TiCoAg2 (P4mm)

This crystal was built from TiCoCu2 (P4mm; itself made from TiCu by substitution) by replacing Cu by Ag.

Method
VASP relaxed the cell in PBEsol, with PBE PAW potentials (Ti_sv, Co, Ag), a 500 eV cutoff, Gaussian smearing of 0.1 eV. A copy was also relaxed with the machine-learned potential MACE-MPA-0.

Computing times, on virtual CPUs of a shared server
Method | k-points | One run
PBEsol (VASP) | 12×12×7 | 92 s on 1 CPU
revTPSS (VASP) | 12×12×7 | 8.7 min on 1 CPU
MACE-MPA-0 | n/a | under 1 s on 1 CPU
One run is the wall time to compute the 4-atom cell from scratch, at fixed geometry with those k-points, plus any analysis of its bands, orbitals and charges, which differs between methods.

The cell's proportions changed by 36% as it relaxed. The density of states is a broadened average over interpolated bands, and can be 20% or more from the value at the Fermi level itself. The properties listed below are for a state with no moment on Co. The Fermi velocity is from interpolated bands, which at times puts it 10 to 20% too low.

Structure
data_TiCoAg2
_symmetry_space_group_name_H-M 'P4mm'
_symmetry_Int_Tables_number 99
_cell_length_a 2.941
_cell_length_b 2.941
_cell_length_c 6.886
_cell_angle_alpha 90
_cell_angle_beta 90
_cell_angle_gamma 90
loop_
_atom_site_label
_atom_site_fract_x
_atom_site_fract_y
_atom_site_fract_z
Ti1 0.5 0.5 0.5764
Co1 0 0 0.4078
Ag1 0 0 0.8677
Ag2 0.5 0.5 0.1481

Properties
Property | PBEsol | MACE-MPA-0
Formation energy (eV/atom) | −0.037 | −0.044
Volume per atom (Å³) | 14.89 | 15.91
Bulk modulus (GPa) | n/a | 101
Density of states at E_F (states/eV per atom) | 0.63 | n/a
Mean Fermi velocity (10⁵ m/s) | 3.5 | n/a

It has no band gap in PBEsol, and the states at the Fermi level are mainly Co d and Ti d.

Stability
At 0 K, MACE-MPA-0 finds no imaginary vibration in a supercell of 16 atoms.